Relaxed structures: HgZn4Te4S

In HgZn4Te4S, every Hg atom was replaced by Mg or Cd. Each began in the structure of HgZn4Te4S, and the atoms and the lattice relaxed within its symmetry.

HgZn4Te4S (I-4), relaxed in LDA (CP2K):
{"group": "I-4", "cell": {"a": 9.412, "c": 5.964}, "sites": [["Hg", "2a", 0, 0, 0], ["S", "2d", 0, 0.5, 0.75], ["Te", "8g", 0.108, 0.7843, 0.2673], ["Zn", "8g", 0.0918, 0.3187, 0.5257]]}

MgZn4Te4S (I-4), relaxed in LDA (CP2K):
{"group": "I-4", "cell": {"a": 9.4, "c": 5.954}, "sites": [["Mg", "2a", 0, 0, 0], ["S", "2d", 0, 0.5, 0.75], ["Te", "8g", 0.1059, 0.7861, 0.2648], ["Zn", "8g", 0.0924, 0.3185, 0.5261]]}

CdZn4Te4S (I-4), relaxed in LDA (CP2K):
{"group": "I-4", "cell": {"a": 9.41, "c": 5.96}, "sites": [["Cd", "2a", 0, 0, 0], ["S", "2d", 0, 0.5, 0.75], ["Te", "8g", 0.1074, 0.7848, 0.2665], ["Zn", "8g", 0.0919, 0.3186, 0.5258]]}
